Relaxed structures: CsHS

In CsHS, every Cs atom was replaced by K or Rb. Each began in the structure of CsHS, and the atoms and the lattice relaxed within its symmetry.

CsHS (P21/m), relaxed in r2SCAN (our DFT code):
{"group": "P2_1/m", "cell": {"a": 4.887, "b": 5.385, "c": 7.266, "beta": 102.22}, "sites": [["Cs", "2e", 0.2214, 0.25, 0.2613], ["H", "2e", 0.4889, 0.75, 0.0984], ["S", "2e", 0.279, 0.25, 0.764]]}

CsHS (P21/m), relaxed in LDA (GPAW):
{"group": "P2_1/m", "cell": {"a": 4.827, "b": 5.026, "c": 6.909, "beta": 104.07}, "sites": [["Cs", "2e", 0.2074, 0.25, 0.2643], ["H", "2e", 0.4766, 0.75, 0.0645], ["S", "2e", 0.3005, 0.25, 0.7712]]}

CsHS (P21/m), relaxed in r2SCAN+D4 (our DFT code):
{"group": "P2_1/m", "cell": {"a": 4.838, "b": 5.376, "c": 7.225, "beta": 102.87}, "sites": [["Cs", "2e", 0.2216, 0.25, 0.2611], ["H", "2e", 0.4845, 0.75, 0.0968], ["S", "2e", 0.279, 0.25, 0.7641]]}

CsHS (P21/m), relaxed in HSEsol (our DFT code):
{"group": "P2_1/m", "cell": {"a": 4.824, "b": 5.285, "c": 7.154, "beta": 102.01}, "sites": [["Cs", "2e", 0.2226, 0.25, 0.2622], ["H", "2e", 0.4866, 0.75, 0.096], ["S", "2e", 0.2779, 0.25, 0.7648]]}

CsHS (P21/m), relaxed in HSE06 (VASP):
{"group": "P2_1/m", "cell": {"a": 4.928, "b": 5.389, "c": 7.323, "beta": 101.06}, "sites": [["Cs", "2e", 0.2251, 0.25, 0.262], ["H", "2e", 0.4995, 0.25, 0.8932], ["S", "2e", 0.2708, 0.25, 0.7604]]}

KHS (P21/m), relaxed in r2SCAN (our DFT code):
{"group": "P2_1/m", "cell": {"a": 4.351, "b": 4.931, "c": 6.588, "beta": 100.84}, "sites": [["H", "2e", 0.4706, 0.75, 0.1053], ["K", "2e", 0.2354, 0.25, 0.2622], ["S", "2e", 0.2576, 0.25, 0.7579]]}

KHS (P21/m), relaxed in PBEsol (our DFT code):
{"group": "P2_1/m", "cell": {"a": 4.312, "b": 4.868, "c": 6.522, "beta": 101.56}, "sites": [["H", "2e", 0.4647, 0.75, 0.0965], ["K", "2e", 0.2344, 0.25, 0.2639], ["S", "2e", 0.2588, 0.25, 0.7602]]}

KHS (P21/m), relaxed in HSEsol (our DFT code):
{"group": "P2_1/m", "cell": {"a": 4.295, "b": 4.896, "c": 6.522, "beta": 100.93}, "sites": [["H", "2e", 0.465, 0.75, 0.1028], ["K", "2e", 0.2343, 0.25, 0.2633], ["S", "2e", 0.2583, 0.25, 0.7596]]}

KHS (P21/m), relaxed in HSE06 (VASP):
{"group": "P2_1/m", "cell": {"a": 4.396, "b": 4.965, "c": 6.64, "beta": 100.55}, "sites": [["H", "2e", 0.4768, 0.75, 0.1087], ["K", "2e", 0.2332, 0.25, 0.2628], ["S", "2e", 0.2559, 0.25, 0.7567]]}

RbHS (P21/m), relaxed in LDA (GPAW):
{"group": "P2_1/m", "cell": {"a": 4.48, "b": 4.87, "c": 6.635, "beta": 103.12}, "sites": [["H", "2e", 0.4691, 0.75, 0.0793], ["Rb", "2e", 0.2278, 0.25, 0.2648], ["S", "2e", 0.273, 0.25, 0.7657]]}

RbHS (P21/m), relaxed in r2SCAN+D4 (our DFT code):
{"group": "P2_1/m", "cell": {"a": 4.549, "b": 5.126, "c": 6.865, "beta": 101.76}, "sites": [["H", "2e", 0.4775, 0.75, 0.1027], ["Rb", "2e", 0.2312, 0.25, 0.2617], ["S", "2e", 0.2649, 0.25, 0.7604]]}

RbHS (P21/m), relaxed in HSEsol (our DFT code):
{"group": "P2_1/m", "cell": {"a": 4.536, "b": 5.068, "c": 6.817, "beta": 101.53}, "sites": [["H", "2e", 0.477, 0.75, 0.0995], ["Rb", "2e", 0.2299, 0.25, 0.2627], ["S", "2e", 0.266, 0.25, 0.7618]]}

RbHS (P21/m), relaxed in PBEsol+D3 (SIESTA):
{"group": "P2_1/m", "cell": {"a": 4.284, "b": 5.179, "c": 6.734, "beta": 102.41}, "sites": [["H", "2e", 0.4441, 0.75, 0.1067], ["Rb", "2e", 0.2391, 0.25, 0.2644], ["S", "2e", 0.2581, 0.25, 0.7649]]}

RbHS (P21/m), held on the lattice of CsHS, relaxed in r2SCAN (our DFT code):
{"group": "P2_1/m", "cell": {"a": 4.88, "b": 5.392, "c": 7.265, "beta": 102.25}, "sites": [["H", "2e", 0.4946, 0.25, 0.8884], ["Rb", "2e", 0.2298, 0.25, 0.2605], ["S", "2e", 0.2565, 0.25, 0.7551]]}

RbHS (P21/m), held on the lattice of CsHS, relaxed in PBEsol (our DFT code):
{"group": "P2_1/m", "cell": {"a": 4.849, "b": 5.237, "c": 7.131, "beta": 102.5}, "sites": [["H", "2e", 0.4974, 0.25, 0.8988], ["Rb", "2e", 0.2266, 0.25, 0.2617], ["S", "2e", 0.2597, 0.25, 0.757]]}

RbHS (P21/m), held on the lattice of CsHS, relaxed in LDA (GPAW):
{"group": "P2_1/m", "cell": {"a": 4.826, "b": 5.028, "c": 6.912, "beta": 104.09}, "sites": [["H", "2e", 0.497, 0.75, 0.0829], ["Rb", "2e", 0.2255, 0.25, 0.2621], ["S", "2e", 0.268, 0.25, 0.7608]]}

RbHS (P21/m), held on the lattice of CsHS, relaxed in HSEsol (our DFT code):
{"group": "P2_1/m", "cell": {"a": 4.826, "b": 5.283, "c": 7.157, "beta": 102.0}, "sites": [["H", "2e", 0.4959, 0.25, 0.892], ["Rb", "2e", 0.227, 0.25, 0.2619], ["S", "2e", 0.2569, 0.25, 0.7558]]}

RbHS (P21/m), held on the lattice of CsHS, relaxed in HSE06 (VASP):
{"group": "P2_1/m", "cell": {"a": 4.921, "b": 5.399, "c": 7.317, "beta": 101.01}, "sites": [["H", "2e", 0.4837, 0.25, 0.8797], ["Rb", "2e", 0.2246, 0.25, 0.2632], ["S", "2e", 0.2496, 0.25, 0.7512]]}

RbHS (P21/m), held on the lattice of CsHS, relaxed in PBEsol+D3 (SIESTA):
{"group": "P2_1/m", "cell": {"a": 4.876, "b": 5.072, "c": 6.984, "beta": 106.56}, "sites": [["H", "2e", 0.4944, 0.75, 0.0693], ["Rb", "2e", 0.2156, 0.25, 0.2622], ["S", "2e", 0.2746, 0.25, 0.7617]]}
